Relaxed structures: Ta3NbO10

One point defect at a time was put into Ta3NbO10: O vacancy (site 2 of 10); O vacancy (site 3 of 10); O vacancy (site 8 of 10). The perfect cell has 28 atoms. Its lattice was held, and the atoms relaxed.

Ta3NbO10 (Pm), relaxed in PBE (Quantum ESPRESSO):
{"group": "Pm", "cell": {"a": 6.859, "b": 3.885, "c": 7.738, "beta": 106.55}, "sites": [["Nb", "1b", 0.2148, 0.5, 0.4273], ["O", "1a", 0.1985, 0, 0.4289], ["O", "1a", 0.2043, 0, 0.9274], ["O", "1a", 0.7899, 0, 0.5747], ["O", "1a", 0.7995, 0, 0.0731], ["O", "1b", 0.1268, 0.5, 0.6566], ["O", "1b", 0.1319, 0.5, 0.1593], ["O", "1b", 0.4997, 0.5, 0.4992], ["O", "1b", 0.5003, 0.5, 0.9969], ["O", "1b", 0.8646, 0.5, 0.3407], ["O", "1b", 0.8731, 0.5, 0.8433], ["Ta", "1b", 0.2086, 0.5, 0.9271], ["Ta", "1b", 0.7915, 0.5, 0.0728], ["Ta", "1b", 0.7966, 0.5, 0.5726]]}

A neutral O vacancy (site 2 of 10) in Ta3NbO10 (Pm), 28-atom cell, spin-polarized, relaxed in PBE (Quantum ESPRESSO):
27
Lattice="0 -7.7704 0 6.8591 -3.8852 0.0361 -2.2428 3.8852 7.4059" pbc="T T T"
O 3.504 -7.545 0.025
O 3.504 -4.11 0.025
O 5.218 -9.713 0.482
Ta 5.296 -7.843 0.568
Ta 5.296 -3.812 0.568
O 0.498 -3.812 1.154
O 0.498 -0.073 1.154
O 5.168 -7.621 2.506
O 5.168 -4.035 2.506
O 0.352 -5.828 3.063
Ta 0.464 -3.883 3.188
O 0.466 -1.943 3.201
Ta 0.464 -0.003 3.188
O 2.283 -7.717 3.724
O 2.283 -3.939 3.724
O 4.157 -1.943 4.135
Nb 4.12 -7.769 4.267
Nb 4.12 -3.887 4.267
O 4.15 -5.828 4.427
O -0.568 -3.912 4.9
O -0.568 0.027 4.9
O 4.078 -3.688 6.317
O 4.078 -0.197 6.317
Ta -0.616 -3.883 6.875
O -0.789 -1.943 6.898
Ta -0.616 -0.002 6.875
O -0.431 1.943 6.96

A neutral O vacancy (site 3 of 10) in Ta3NbO10 (Pm), 28-atom cell, relaxed in PBE (Quantum ESPRESSO):
27
Lattice="0 -7.7704 0 6.8591 -3.8852 0.0361 -2.2428 3.8852 7.4059" pbc="T T T"
O 3.407 -7.76 0.068
O 5.318 -9.712 0.588
Ta 5.25 -7.789 0.598
O 5.322 -5.83 0.572
Ta 5.239 -3.904 0.565
O 0.518 -3.865 1.206
O 0.533 0.024 1.179
O 5.151 -7.764 2.583
O 5.196 -3.888 2.581
Ta 0.456 -3.823 3.219
Ta 0.407 0.056 3.167
O 0.385 -5.811 3.3
O 0.344 -1.892 3.297
O 2.296 -3.807 3.672
O 2.246 -0.007 3.804
Nb 4.073 -7.936 4.28
O 4.184 -5.849 4.294
Nb 4.144 -4.05 4.295
O 4.189 -1.965 4.304
O -0.59 -3.875 4.898
O 4.082 -7.76 6.283
O 4.107 -3.898 6.282
O -0.652 -1.898 6.774
O -0.662 1.957 6.776
Ta -0.664 -3.814 6.867
Ta -0.696 0.068 6.9
O 1.189 0.012 7.365

A neutral O vacancy (site 8 of 10) in Ta3NbO10 (Pm), 28-atom cell, relaxed in PBE (Quantum ESPRESSO):
27
Lattice="0 -7.7704 0 6.8591 -3.8852 0.0361 -2.2428 3.8852 7.4059" pbc="T T T"
O 3.362 -7.77 0.16
O 5.296 -9.717 0.555
Ta 5.231 -7.77 0.579
O 5.296 -5.824 0.555
Ta 5.294 -3.885 0.579
O 0.498 -3.885 1.156
O 5.232 -7.77 2.576
O 5.26 -3.885 2.562
O 0.531 -5.842 3.042
O 0.531 -1.929 3.042
Ta 0.447 -3.885 3.157
Ta 0.432 0 3.167
O 2.331 -7.77 3.69
O 2.308 -3.885 3.752
Nb 4.107 -7.77 4.268
O 4.245 -5.827 4.25
Nb 4.111 -3.885 4.285
O 4.245 -1.943 4.25
O -0.523 -3.885 4.881
O -0.559 0 4.893
O 4.024 -3.885 6.25
O 4.084 -7.77 6.268
Ta -0.68 -3.885 6.874
Ta -0.649 0 6.889
O -0.757 -1.955 6.962
O -0.757 1.955 6.962
O 1.167 0 7.421
